Relaxed structures: Y3RhAl3Ge2

In Y3RhAl3Ge2, a fraction x of the Al atoms was replaced by In. Every composition used one cell of 18 atoms with 6 of these sites, and the atoms and the lattice relaxed.

Y3RhAl3Ge2 (P-62m), relaxed in PBEsol:
{"group": "P-62m", "cell": {"a": 6.9, "c": 4.19}, "sites": [["Al", "3g", 0, 0.2304, 0.5], ["Ge", "2d", "1/3", "2/3", 0.5], ["Rh", "1a", 0, 0, 0], ["Y", "3f", 0, 0.5868, 0]]}

Y3RhAl3Ge2 (P-62m), relaxed in r2SCAN+rVV10:
{"group": "P-62m", "cell": {"a": 6.931, "c": 4.219}, "sites": [["Al", "3g", 0, 0.771, 0.5], ["Ge", "2d", "1/3", "2/3", 0.5], ["Rh", "1a", 0, 0, 0], ["Y", "3f", 0, 0.4131, 0]]}

Y6Rh2Al5InGe4 (Amm2), relaxed in PBEsol:
{"group": "Amm2", "cell": {"a": 8.412, "b": 11.97, "c": 6.986}, "sites": [["Al", "2a", 0, 0, 0.773], ["Al", "4d", 0, 0.1157, 0.1154], ["Al", "4e", 0.5, 0.1148, 0.1192], ["Ge", "4d", 0, 0.1661, 0.5013], ["Ge", "4e", 0.5, 0.1728, 0.4924], ["In", "2b", 0.5, 0, 0.7588], ["Rh", "4c", 0.245, 0, 0.0094], ["Y", "4c", 0.2493, 0, 0.4111], ["Y", "8f", 0.2478, 0.2064, 0.7926]]}

Y3RhAlIn2Ge2 (Ama2), relaxed in PBEsol:
{"group": "Ama2", "cell": {"a": 8.484, "b": 12.24, "c": 7.131}, "sites": [["Al", "4b", 0.25, 0.114, 0.1147], ["Ge", "4b", 0.25, 0.1644, 0.4845], ["Ge", "4b", 0.25, 0.3248, 0.008], ["In", "4b", 0.25, 0.002, 0.7585], ["In", "4b", 0.25, 0.3771, 0.6264], ["Rh", "4a", 0, 0, 0.0095], ["Y", "4a", 0, 0, 0.408], ["Y", "8c", 0.0004, 0.2047, 0.7952]]}

Y3RhAlIn2Ge2 (Ama2), relaxed in r2SCAN+rVV10:
{"group": "Ama2", "cell": {"a": 8.55, "b": 12.292, "c": 7.161}, "sites": [["Al", "4b", 0.25, 0.3862, 0.3859], ["Ge", "4b", 0.25, 0.1754, 0.492], ["Ge", "4b", 0.25, 0.3358, 0.0155], ["In", "4b", 0.25, 0.1222, 0.8741], ["In", "4b", 0.25, 0.4977, 0.7403], ["Rh", "4a", 0, 0, 0.9906], ["Y", "4a", 0, 0, 0.5923], ["Y", "8c", 0.0005, 0.2954, 0.7046]]}

Y6Rh2AlIn5Ge4 (Amm2), relaxed in PBEsol:
{"group": "Amm2", "cell": {"a": 8.491, "b": 12.454, "c": 7.122}, "sites": [["Al", "2b", 0.5, 0, 0.7704], ["Ge", "4d", 0, 0.1679, 0.4983], ["Ge", "4e", 0.5, 0.1599, 0.5091], ["In", "2a", 0, 0, 0.7524], ["In", "4d", 0, 0.1204, 0.1203], ["In", "4e", 0.5, 0.1228, 0.1197], ["Rh", "4c", 0.255, 0, 0.9887], ["Y", "4c", 0.2514, 0, 0.4097], ["Y", "8f", 0.2516, 0.2038, 0.7964]]}

Y3RhIn3Ge2 (P-62m), relaxed in r2SCAN:
{"group": "P-62m", "cell": {"a": 7.272, "c": 4.303}, "sites": [["Ge", "2d", "1/3", "2/3", 0.5], ["In", "3g", 0, 0.7577, 0.5], ["Rh", "1a", 0, 0, 0], ["Y", "3f", 0, 0.4063, 0]]}

Y3RhIn3Ge2 (P-62m), relaxed in PBEsol:
{"group": "P-62m", "cell": {"a": 7.212, "c": 4.251}, "sites": [["Ge", "2d", "1/3", "2/3", 0.5], ["In", "3g", 0, 0.7565, 0.5], ["Rh", "1a", 0, 0, 0], ["Y", "3f", 0, 0.407, 0]]}
